Monoclinic Pb3Nb2SnO9 from first principles

Pb3Nb2SnO9 was derived from Pb3Ti2SnO9 (Cm; itself made from PbTiO3 by substitution) by replacing Ti by Nb.

Method
The geometry is from r2SCAN (VASP, 520 eV cutoff) under symmetry constraints. Values from PBEsol (VASP) follow a separate relaxation.

Computing times, on virtual CPUs of a shared server
Method | k-points | One run
r2SCAN (VASP) | 6×6×5 | 4.8 min on 12 CPUs
PBEsol (VASP) | 6×6×5 | 4.2 min on 4 CPUs
SCAN (VASP) | 6×6×5 | 7.9 min on 6 CPUs
One run is the wall time to compute the 15-atom cell from scratch, at fixed geometry with those k-points, plus any analysis of its bands, orbitals and charges, which differs between methods.

A machine-learned potential finds that this structure, once disturbed, distorts and gains at least 7 meV per atom. Spin-orbit coupling is left out of the properties listed below, though the crystal holds Pb.

Properties
Property | Method and value
Band gap (eV) | r2SCAN gives 1.55, PBEsol gives 1.16
Formation energy (eV/atom) | r2SCAN gives −2.063, PBEsol gives −1.936
Volume per atom (Å³) | r2SCAN gives 15.20, PBEsol gives 14.67
Harmonic-mean electron mass (m_e) | r2SCAN gives 0.955, PBEsol gives 0.956

In r2SCAN the gap is indirect; the valence edge is mainly O p and Sn s; the conduction edge is mainly Nb d. The machine-learned potential SevenNet-l3i5 has no result, as it relaxes the parent to another structure.

Structure
The crystal is monoclinic (Cm). Its primitive cell in POSCAR format:
Pb3Nb2SnO9
1.0
0.5804 -2.8385 5.2597
0.5804 2.8385 5.2597
-7.6931 0 -0.5195
O Nb Sn Pb
9 2 1 3
Direct
0.0087 0.539 0.9334
0.539 0.0087 0.9334
0.5509 0.5509 0.0249
0.3208 0.7959 0.672
0.7959 0.3208 0.672
0.8244 0.8244 0.6125
0.678 0.1602 0.3251
0.1602 0.678 0.3251
0.1581 0.1581 0.4345
0.6485 0.6485 0.8534
0.9767 0.9767 0.5274
0.2723 0.2723 0.2243
0.9536 0.9536 0.0651
0.3141 0.3141 0.7102
0.6086 0.6086 0.3769